Relaxed structures: AgCu2

In AgCu2, every Ag atom was replaced by Rh, In, Ir or Pt. Each began in the structure of AgCu2, and the atoms and the lattice relaxed within its symmetry.

AgCu2 (P-3m1), relaxed in vdW-DF-cx (SIESTA):
{"group": "P-3m1", "cell": {"a": 2.688, "c": 6.426}, "sites": [["Ag", "1b", 0, 0, 0.5], ["Cu", "2d", "1/3", "2/3", 0.8475]]}

RhCu2 (P-3m1), relaxed in vdW-DF-cx (SIESTA):
{"group": "P-3m1", "cell": {"a": 2.608, "c": 6.306}, "sites": [["Cu", "2d", "1/3", "2/3", 0.8409], ["Rh", "1b", 0, 0, 0.5]]}

InCu2 (P-3m1), unstable to distortion according to a learned potential, relaxed in r2SCAN (VASP):
{"group": "P-3m1", "cell": {"a": 2.949, "c": 6.236}, "sites": [["Cu", "2d", "1/3", "2/3", 0.8544], ["In", "1b", 0, 0, 0.5]]}

InCu2 (P-3m1), unstable to distortion according to a learned potential, relaxed in PBEsol (VASP):
{"group": "P-3m1", "cell": {"a": 2.925, "c": 6.204}, "sites": [["Cu", "2d", "1/3", "2/3", 0.8534], ["In", "1b", 0, 0, 0.5]]}

InCu2 (P-3m1), unstable to distortion according to a learned potential, relaxed in vdW-DF-cx (SIESTA):
{"group": "P-3m1", "cell": {"a": 2.919, "c": 6.302}, "sites": [["Cu", "2d", "1/3", "2/3", 0.8548], ["In", "1b", 0, 0, 0.5]]}

IrCu2 (P-3m1), relaxed in vdW-DF-cx (SIESTA):
{"group": "P-3m1", "cell": {"a": 2.632, "c": 6.314}, "sites": [["Cu", "2d", "1/3", "2/3", 0.8421], ["Ir", "1b", 0, 0, 0.5]]}

PtCu2 (P-3m1), relaxed in vdW-DF-cx (SIESTA):
{"group": "P-3m1", "cell": {"a": 2.667, "c": 6.319}, "sites": [["Cu", "2d", "1/3", "2/3", 0.8446], ["Pt", "1b", 0, 0, 0.5]]}

InCu2 (P-3m1), held on the lattice of AgCu2, relaxed in r2SCAN (VASP):
{"group": "P-3m1", "cell": {"a": 2.707, "c": 6.436}, "sites": [["Cu", "2d", "1/3", "2/3", 0.8525], ["In", "1b", 0, 0, 0.5]]}

InCu2 (P-3m1), held on the lattice of AgCu2, relaxed in PBEsol (VASP):
{"group": "P-3m1", "cell": {"a": 2.684, "c": 6.401}, "sites": [["Cu", "2d", "1/3", "2/3", 0.8517], ["In", "1b", 0, 0, 0.5]]}

InCu2 (P-3m1), held on the lattice of AgCu2, relaxed in vdW-DF-cx (SIESTA):
{"group": "P-3m1", "cell": {"a": 2.688, "c": 6.424}, "sites": [["Cu", "2d", "1/3", "2/3", 0.8521], ["In", "1b", 0, 0, 0.5]]}
